Relaxed structures: MnPd6Bi

One point defect at a time was put into MnPd6Bi: Pd vacancy (next to 4 Bi and 8 Pd); Bi vacancy. The perfect cell has 32 atoms. Its lattice was held, and the atoms relaxed.

A neutral Pd vacancy (next to 4 Bi and 8 Pd) in MnPd6Bi (P4/mmm), 32-atom cell, spin-polarized, relaxed in r2SCAN:
{"group": "I4/mmm", "cell": {"a": 8.025, "c": 15.938}, "sites": [["Bi", "8h", 0.2448, 0.2448, 0.5], ["Mn", "8f", 0.25, 0.25, 0.25], ["Pd", "2a", 0, 0, 0], ["Pd", "4c", 0, 0.5, 0], ["Pd", "4d", 0, 0.5, 0.25], ["Pd", "4e", 0, 0, 0.251], ["Pd", "16n", 0, 0.2497, 0.3703], ["Pd", "16n", 0, 0.2497, 0.1306]]}

A neutral Pd vacancy (next to 4 Bi and 8 Pd) in MnPd6Bi (P4/mmm), 32-atom cell, spin-polarized, relaxed in PBEsol:
{"group": "I4/mmm", "cell": {"a": 7.95, "c": 15.753}, "sites": [["Bi", "8h", 0.2436, 0.2436, 0.5], ["Mn", "8f", 0.25, 0.25, 0.25], ["Pd", "2a", 0, 0, 0], ["Pd", "4c", 0, 0.5, 0], ["Pd", "4d", 0, 0.5, 0.25], ["Pd", "4e", 0, 0, 0.2506], ["Pd", "16n", 0, 0.2498, 0.1311], ["Pd", "16n", 0, 0.2498, 0.369]]}

A neutral Bi vacancy in MnPd6Bi (P4/mmm), 32-atom cell, spin-polarized, relaxed in r2SCAN:
{"group": "I4/mmm", "cell": {"a": 8.025, "c": 15.938}, "sites": [["Bi", "2b", 0, 0, 0.5], ["Bi", "4c", 0, 0.5, 0], ["Mn", "4d", 0, 0.5, 0.25], ["Mn", "4e", 0, 0, 0.2497], ["Pd", "8f", 0.25, 0.25, 0.25], ["Pd", "8h", 0.2398, 0.2398, 0], ["Pd", "16n", 0, 0.2458, 0.1305], ["Pd", "16n", 0, 0.2506, 0.3701]]}

A neutral Bi vacancy in MnPd6Bi (P4/mmm), 32-atom cell, spin-polarized, relaxed in PBEsol:
{"group": "I4/mmm", "cell": {"a": 7.95, "c": 15.753}, "sites": [["Bi", "2b", 0, 0, 0.5], ["Bi", "4c", 0, 0.5, 0], ["Mn", "4d", 0, 0.5, 0.25], ["Mn", "4e", 0, 0, 0.2497], ["Pd", "8f", 0.25, 0.25, 0.25], ["Pd", "8h", 0.2386, 0.2386, 0], ["Pd", "16n", 0, 0.2455, 0.1311], ["Pd", "16n", 0, 0.2509, 0.3693]]}
